CdB4Si (Pmmm)

The starting structure is that of AlB2 (P6/mmm), with Al replaced by equal parts of Cd and Si in one ordered arrangement.

Method
Structure relaxed by r2SCAN in the program VASP. Relaxed separately: PBEsol (VASP) and the machine-learned potential PET-MAD-S 1.6.

Computing times, on virtual CPUs of a shared Intel Xeon server
Method | k-points | One run
r2SCAN (VASP) | 11×9×7 | not given
r2SCAN (GPAW) | 11×9×7 | 2.4 min on 2 CPUs
PBEsol (VASP) | 11×9×7 | not given
r2SCAN+rVV10 (VASP) | 11×9×7 | not given
PET-MAD-S 1.6 | n/a | under 1 s on 1 CPU
One run is the wall time to compute the 6-atom cell from scratch, at fixed geometry with those k-points, plus any analysis of its bands, orbitals and charges, which differs between methods.

A machine-learned potential finds that this structure, once disturbed, distorts and gains at least 137 meV per atom. The density of states is a broadened average over interpolated bands, and can be 20% or more from the value at the Fermi level itself.

Properties
Formation energy (eV/atom): r2SCAN gives 0.614, PBEsol gives 0.519, PET-MAD-S 1.6 gives 0.590
Volume per atom (Å³): r2SCAN gives 10.19, PBEsol gives 9.99, PET-MAD-S 1.6 gives 10.17
Bulk modulus (GPa): PET-MAD-S 1.6 gives 147
Density of states at E_F (states/eV per atom): r2SCAN gives 0.19, PBEsol gives 0.21

It has no band gap in r2SCAN.

Stability
At 0 K, PET-MAD-S 1.6 finds it unstable, with imaginary vibration at the zone centre (down to 193i cm⁻¹). In r2SCAN it is unstable against its elements.

Structure
Orthorhombic, Pmmm (No. 47), with a = 3.083 Å, b = 3.706 Å, c = 5.353 Å
B 2t (1/2, 1/2, 0.173), 2r (0, 1/2, 0.338)
Si 1d (1/2, 0, 1/2)
Cd 1a (0, 0, 0)